Relaxed structures: CsMg4SbBi2

In CsMg4SbBi2, every Cs atom was replaced by Na, K or Rb. Each began in the structure of CsMg4SbBi2, and the atoms and the lattice relaxed within its symmetry.

CsMg4SbBi2 (P4/mmm), relaxed in LDA (VASP):
{"group": "P4/mmm", "cell": {"a": 4.715, "c": 11.191}, "sites": [["Bi", "2h", 0.5, 0.5, 0.1927], ["Cs", "1a", 0, 0, 0], ["Mg", "4i", 0, 0.5, 0.3395], ["Sb", "1b", 0, 0, 0.5]]}

CsMg4SbBi2 (P4/mmm), relaxed in r2SCAN+D3(BJ)-ATM (our DFT code):
{"group": "P4/mmm", "cell": {"a": 4.757, "c": 11.479}, "sites": [["Bi", "2h", 0.5, 0.5, 0.2016], ["Cs", "1a", 0, 0, 0], ["Mg", "4i", 0, 0.5, 0.3427], ["Sb", "1b", 0, 0, 0.5]]}

NaMg4SbBi2 (P4/mmm), unstable to distortion according to a learned potential, relaxed in PBEsol (our DFT code):
{"group": "P4/mmm", "cell": {"a": 4.676, "c": 10.857}, "sites": [["Bi", "2h", 0.5, 0.5, 0.1744], ["Mg", "4i", 0, 0.5, 0.3316], ["Na", "1a", 0, 0, 0], ["Sb", "1b", 0, 0, 0.5]]}

NaMg4SbBi2 (P4/mmm), unstable to distortion according to a learned potential, relaxed in LDA (SIESTA):
{"group": "P4/mmm", "cell": {"a": 4.626, "c": 10.791}, "sites": [["Bi", "2h", 0.5, 0.5, 0.172], ["Mg", "4i", 0, 0.5, 0.331], ["Na", "1a", 0, 0, 0], ["Sb", "1b", 0, 0, 0.5]]}

KMg4SbBi2 (P4/mmm), relaxed in PBEsol (our DFT code):
{"group": "P4/mmm", "cell": {"a": 4.718, "c": 11.033}, "sites": [["Bi", "2h", 0.5, 0.5, 0.1833], ["K", "1a", 0, 0, 0], ["Mg", "4i", 0, 0.5, 0.3352], ["Sb", "1b", 0, 0, 0.5]]}

KMg4SbBi2 (P4/mmm), relaxed in LDA (SIESTA):
{"group": "P4/mmm", "cell": {"a": 4.66, "c": 10.886}, "sites": [["Bi", "2h", 0.5, 0.5, 0.1782], ["K", "1a", 0, 0, 0], ["Mg", "4i", 0, 0.5, 0.3334], ["Sb", "1b", 0, 0, 0.5]]}

RbMg4SbBi2 (P4/mmm), relaxed in PBEsol (our DFT code):
{"group": "P4/mmm", "cell": {"a": 4.738, "c": 11.164}, "sites": [["Bi", "2h", 0.5, 0.5, 0.1888], ["Mg", "4i", 0, 0.5, 0.3375], ["Rb", "1a", 0, 0, 0], ["Sb", "1b", 0, 0, 0.5]]}

RbMg4SbBi2 (P4/mmm), relaxed in LDA (VASP):
{"group": "P4/mmm", "cell": {"a": 4.691, "c": 11.002}, "sites": [["Bi", "2h", 0.5, 0.5, 0.1852], ["Mg", "4i", 0, 0.5, 0.3363], ["Rb", "1a", 0, 0, 0], ["Sb", "1b", 0, 0, 0.5]]}

RbMg4SbBi2 (P4/mmm), relaxed in r2SCAN+D3(BJ)-ATM (our DFT code):
{"group": "P4/mmm", "cell": {"a": 4.732, "c": 11.228}, "sites": [["Bi", "2h", 0.5, 0.5, 0.1928], ["Mg", "4i", 0, 0.5, 0.3386], ["Rb", "1a", 0, 0, 0], ["Sb", "1b", 0, 0, 0.5]]}

RbMg4SbBi2 (P4/mmm), held on the lattice of CsMg4SbBi2, relaxed in r2SCAN (our DFT code):
{"group": "P4/mmm", "cell": {"a": 4.786, "c": 11.602}, "sites": [["Bi", "2h", 0.5, 0.5, 0.2011], ["Mg", "4i", 0, 0.5, 0.3419], ["Rb", "1a", 0, 0, 0], ["Sb", "1b", 0, 0, 0.5]]}

RbMg4SbBi2 (P4/mmm), held on the lattice of CsMg4SbBi2, relaxed in PBEsol (our DFT code):
{"group": "P4/mmm", "cell": {"a": 4.759, "c": 11.357}, "sites": [["Bi", "2h", 0.5, 0.5, 0.1933], ["Mg", "4i", 0, 0.5, 0.3393], ["Rb", "1a", 0, 0, 0], ["Sb", "1b", 0, 0, 0.5]]}

RbMg4SbBi2 (P4/mmm), held on the lattice of CsMg4SbBi2, relaxed in LDA (SIESTA):
{"group": "P4/mmm", "cell": {"a": 4.706, "c": 11.143}, "sites": [["Bi", "2h", 0.5, 0.5, 0.1865], ["Mg", "4i", 0, 0.5, 0.3366], ["Rb", "1a", 0, 0, 0], ["Sb", "1b", 0, 0, 0.5]]}
